Orthorhombic BaLuCuSe3 from first principles

This crystal was derived from BaYCuSe3 (Cmcm) by replacing Y by Lu.

The geometry is from HSE06 (420 eV cutoff) under symmetry constraints. Values from r2SCAN, the machine-learned potential PET-MAD-S 1.6 and r2SCAN+D3(BJ) follow a separate relaxation.

Computing times, on virtual CPUs of a shared AMD EPYC server
Method | k-points | One run
HSE06 | 5×5×2 | 89 s on 4 CPUs
r2SCAN | 7×7×3 | 2.5 min on 1 CPU
r2SCAN+D3(BJ) | 7×7×3 | 59 s on 2 CPUs
PBEsol0 | 4×4×2 | 2.4 min on 2 CPUs
PET-MAD-S 1.6 | n/a | under 1 s on 1 CPU
One run is the wall time to compute the 12-atom cell from scratch, at fixed geometry with those k-points, plus any analysis of its bands, orbitals and charges, which differs between methods. Semilocal runs correct the energies, forces and stresses of HSE06 and PBEsol0 for a coarse k-mesh, and a single run's time leaves them out.

Orthorhombic, Cmcm (No. 63), with a = 4.140 Å, b = 13.998 Å, c = 10.512 Å
Cu 4c (0, 0.4687, 1/4)
Se 4c (0, 0.0692, 1/4), 8f (0, 0.3678, 0.0581)
Lu 4a (0, 0, 0)
Ba 4c (0, 0.7481, 1/4)

Ba has 6 Se at 3.25 to 3.34 Å; Lu has 6 Se at 2.80 to 2.84 Å; Cu has 4 Se at 2.46 to 2.50 Å.

Property | Method and value
Band gap (eV) | HSE06 gives 1.82, r2SCAN gives 1.21, r2SCAN+D3(BJ) gives 1.18
Formation energy (eV/atom) | HSE06 gives −1.790, r2SCAN gives −1.803, PET-MAD-S 1.6 gives −1.819, r2SCAN+D3(BJ) gives −1.815
Volume per atom (Å³) | HSE06 gives 25.39, r2SCAN gives 25.19, PET-MAD-S 1.6 gives 25.08, r2SCAN+D3(BJ) gives 24.66
Bulk modulus (GPa) | PET-MAD-S 1.6 gives 52
Harmonic-mean electron mass (m_e) | r2SCAN gives 0.530, r2SCAN+D3(BJ) gives 0.529
Harmonic-mean hole mass (m_e) | r2SCAN gives 0.51, r2SCAN+D3(BJ) gives 0.49

In HSE06 the gap is indirect. The hybrid PBEsol0 in a DFT program disagrees on the band gap, giving 2.33 eV.

At 0 K, HSE06 finds no imaginary vibration at the zone centre.